Computed properties of Y4Pd2ZnGa (R-3m)

Y4Pd2ZnGa was built from Y4Cu2ZnGa (R-3m) by replacing Cu by Pd.

How was it computed?
The DFT code relaxed the cell in r2SCAN, with the DFT code's soft PAW datasets, plane waves to 500 eV, Gaussian smearing of 0.1 eV. A copy was also relaxed with the hybrid HSE06, PBEsol and the machine-learned potential PET-OMat-S.

Computing times, on virtual CPUs of a shared AMD EPYC server
Method | k-points | One run
r2SCAN | 10×10×10 | 1.9 min on 1 CPU
PBEsol | 10×10×10 | 84 s on 1 CPU
r2SCAN+rVV10 | 10×10×10 | 58 s on 2 CPUs
HSE06 | 8×8×8 | 51 s on 12 CPUs
HSEsol | 8×8×8 | 53 s on 12 CPUs
PET-OMat-S | n/a | under 1 s on 1 CPU
PBEsol+DMFT (w2dynamics) | 8×8×8 | not given
One run is the wall time to compute the 8-atom cell from scratch, at fixed geometry with those k-points, plus any analysis of its bands, orbitals and charges, which differs between methods. DMFT's k-points and times are for primitive cells, which can have fewer atoms, and one run covers its bands and all the iterations of its loop.

HSE06 tends to make a metal's bands too wide and its moments too large, so a GGA is often nearer to measurement. The density of states is a broadened average over interpolated bands, and can be 20% or more from the value at the Fermi level itself.

What does the calculation predict?
Property | r2SCAN | HSE06 | PBEsol | PET-OMat-S
Formation energy (eV/atom) | −0.709 | −0.766 | −0.660 | −0.672
Volume per atom (Å³) | 22.13 | 22.35 | 21.42 | 22.40
Bulk modulus (GPa) | 81 | n/a | 85 | 73
Density of states at E_F (states/eV per atom) | 0.60 | 0.55 | 0.63 | n/a
Shear modulus (GPa) | 30 | n/a | 31 | 22
Debye temperature from elasticity (K) | 256 | n/a | 258 | 218
Highest phonon at Γ (cm⁻¹) | n/a | n/a | 169 | 160

It has no band gap in r2SCAN. It has none in HSE06 or HSEsol either. Dynamical mean-field theory (PBEsol+DMFT in w2dynamics; U = 5.1 eV and J = 0.7 eV on Pd d) describes the paramagnet at 600 K. Such results depend on U and J. The paramagnet is a Fermi liquid. It has a mass enhancement of 1.0 and no large unscreened d moment.

What is known of its stability?
At 0 K, PBEsol finds no imaginary vibration at the zone centre, though PET-OMat-S finds a vibration that is very soft or unstable.

Where are the atoms?
The crystal is trigonal (R-3m). Its primitive cell in fractional coordinates:
a, b, c = 4.996, 4.996, 8.682 Å; α, β, γ = 106.72°, 90°, 60°
Pd 0.2513 0.4975 0.2462
Pd 0.7487 0.5025 0.7538
Zn 0 0 0
Ga 0.5 0 0.5
Y 0.1247 0.7506 0.6258
Y 0.8753 0.2494 0.3742
Y 0.3749 0.2501 0.8752
Y 0.6251 0.7499 0.1248